Tetragonal U2Ir2Ga from first principles

This crystal was derived from U2Ir2Sn (P4/mbm) by replacing Sn by Ga.

Method
We optimised the atoms and lattice with plane-wave PBEsol in our DFT code, keeping the symmetry. We then ran PBEsol+SOC (VASP) on the result.

Computing times, on virtual CPUs of a shared Intel Xeon server
Method | k-points | One run
PBEsol (our DFT code) | 4×4×9 | 2.8 min on 2 CPUs
PBEsol+SOC (VASP) | 4×4×9 | not given
r2SCAN (VASP) | 4×4×9 | not given
One run is the wall time to compute the 10-atom cell from scratch, at fixed geometry with those k-points, plus any analysis of its bands, orbitals and charges, which differs between methods.

In compounds of U, Np and Pu the orbital moment opposes the spin and is usually the larger, so a spin moment doesn't compare with a measured moment. Several 5f metals to which DFT gives moments, such as δ-Pu and UAl2, really have no magnetic order. Spin-orbit coupling is strong in a 5f shell, and a method leaves it out unless its name or settings say otherwise. PBEsol: Without a Hubbard U, the 5f levels lie too near the Fermi level, and PBEsol's volumes for magnetic 5f compounds are typically 4 to 5% below the measured ones. PBEsol+SOC: Without a Hubbard U, the 5f levels lie too near the Fermi level. The spins were started parallel, and another order may lie lower.

Structure
data_U2Ir2Ga
_symmetry_space_group_name_H-M 'P4/mbm'
_symmetry_Int_Tables_number 127
_cell_length_a 7.351
_cell_length_b 7.351
_cell_length_c 3.537
_cell_angle_alpha 90
_cell_angle_beta 90
_cell_angle_gamma 90
loop_
_atom_site_label
_atom_site_fract_x
_atom_site_fract_y
_atom_site_fract_z
Ga1 0 0 0.5
Ir1 0.3632 0.1368 0.5
U1 0.1708 0.3292 0

Properties
Method | Formation energy (eV/atom) | Spin moment per atom (μB) | Volume per atom (Å³)
PBEsol | −0.382 | 0.13 | 19.12
PBEsol+SOC | n/a | 0.11 | n/a

It has no band gap in PBEsol, and the states at the Fermi level are mainly U f. r2SCAN in the program VASP disagrees on the spin moment per atom, giving 0.68 μB. The hybrid HSE06 in our DFT code has no result, as its electronic state failed the program's own checks.

Stability
At 0 K, the machine-learned potential MACE-MPA-0 finds a vibration that is very soft or unstable.